Ta2SiP (P-6m2)

Ta2SiP was derived from Ta2AsP (P-6m2; itself made from TaP by substitution) by replacing As by Si.

Structure relaxed by PBEsol in our DFT code. Relaxed separately: PBE+SOC (VASP).

Computing times, on virtual CPUs of a shared Intel Xeon (Granite Rapids) server
Method | k-points | One run
PBEsol (our DFT code) | 12×12×5 | 19 s on 1 CPU
PBE+SOC (VASP) | 12×12×5 | not given
r2SCAN (our DFT code) | 12×12×5 | 30 s on 1 CPU
One run is the wall time to compute the 4-atom cell from scratch, at fixed geometry with those k-points, plus any analysis of its bands, orbitals and charges, which differs between methods.

PBEsol: This metal's shear constants change too much with the k-mesh or smearing to give. The formation energy's elemental references include orthorhombic P. The plasma energy is the unscreened one, from the bands' slopes on the Fermi surface, which was sampled on a fine grid of its own, and not on the k-mesh. It is not the plasmon's energy, which is shifted by transitions between bands. Among metals that have been measured, Drude fits to optical data mostly come within 10% of such values for simple and noble metals. They are up to about 40% lower for transition metals and their compounds, and lower still for strongly correlated ones. The mean over directions is a root mean square. Spin-orbit coupling can matter with Ta: in tests on metals with 5d elements, it lowered the plasma energy by 5% typically and 17% at most. The product ρλ of resistivity and mean free path follows from the Fermi surface alone, which was sampled on a fine grid of its own, and not on the k-mesh. It assumes one mean free path λ for all electrons, and gives neither ρ nor λ by itself. The smaller it is, the less resistivity a thin film's or wire's surfaces add. As a guide to real films it is rough: among metals that have been measured, fits to resistivity against thickness match it for some, and are larger for most, at times tenfold. The mean over directions is a harmonic one. Spin-orbit coupling can matter with Ta: in tests on W and Pt, it raised ρλ by 10 to 25%.

{"space_group": "P-6m2 (No. 187)", "abc_angstrom": [3.161, 3.161, 7.234], "angles": [90, 90, 120], "sites": [["P", "1a", 0, 0, 0], ["Si", "1b", 0, 0, 0.5], ["Ta", "2i", 0.6667, 0.3333, 0.2352]]}

Method | Formation energy (eV/atom) | Volume per atom (Å³) | Drude plasma energy (mean over directions), in eV | Resistivity times mean free path, ρλ (mean over directions), in 10⁻¹⁶ Ω m²
PBEsol | −0.631 | 15.65 | 4.09 | 14.4
PBE+SOC | −0.552 | 16.12 | n/a | n/a

It has no band gap in PBEsol, and the states at the Fermi level are mainly Ta d and Si p.

At 0 K, the machine-learned potential PET-OMAD-S finds no imaginary vibration in a supercell of 64 atoms.